Computed properties of La2Se2HF (P-6m2)

The starting structure is a calculated one from the Open Quantum Materials Database.

r2SCAN: meta-GGA DFT (our DFT code), gave the structure
HSE06: hybrid DFT (VASP), at the r2SCAN geometry
PBEsol: plane-wave DFT (our DFT code), relaxed for itself
RPA@r2SCAN: random-phase approximation (VASP), at the r2SCAN geometry

Computing times, on virtual CPUs of a shared AMD EPYC server
Method | k-points | One run
r2SCAN (our DFT code) | 8×8×4 | 30 s on 1 CPU
PBEsol (our DFT code) | 8×8×4 | 20 s on 1 CPU
SCAN (VASP) | 8×8×4 | not given
DD-RSH-CAM (VASP) | 4×4×2 | not given
HSE06 (VASP) | 4×4×2 | not given
RPA@r2SCAN (VASP) | n/a | not given
One run is the wall time to compute the 6-atom cell from scratch, at fixed geometry with those k-points, plus any analysis of its bands, orbitals and charges, which differs between methods. One run of DD-RSH-CAM (VASP) leaves out the run for its permittivity. The RPA's time for a cell covers about twenty starts of its program, on the primitive cell and several k-meshes, which count as one run.

The RPA's numerical error is about 5 meV per atom in a crystal with a clear gap and 15 in one without, or at times three times that, so it doesn't resolve smaller differences.

Band gap (eV): r2SCAN gives 2.23, HSE06 gives 2.67, PBEsol gives 1.63
Formation energy (eV/atom): r2SCAN gives −2.552, PBEsol gives −2.289, RPA@r2SCAN gives −2.432
Volume per atom (Å³): r2SCAN gives 20.57, PBEsol gives 19.74
Mean static permittivity: r2SCAN gives 16.3, PBEsol gives 16.3
Bulk modulus (GPa): PBEsol gives 83
Harmonic-mean electron mass (m_e): r2SCAN gives 0.437, PBEsol gives 0.374
Harmonic-mean hole mass (m_e): r2SCAN gives 1.01, PBEsol gives 0.99
Long-wavelength refractive index: r2SCAN gives 2.54, PBEsol gives 2.72
Shear modulus (GPa): PBEsol gives 49

In r2SCAN the gap is indirect; the valence edge is mainly Se p and H s; the conduction edge is mainly La d. Local-orbital PBEsol in the program CP2K disagrees on the harmonic-mean hole mass, giving 0.71 m_e.

At 0 K, r2SCAN finds no imaginary vibration at the zone centre.

Hexagonal, P-6m2 (No. 187), with a = 4.182 Å, c = 8.149 Å
H 1b (0, 0, 1/2)
F 1c (1/3, 2/3, 0)
Se 2i (2/3, 1/3, 0.255)
La 1a (0, 0, 0), 1d (1/3, 2/3, 1/2)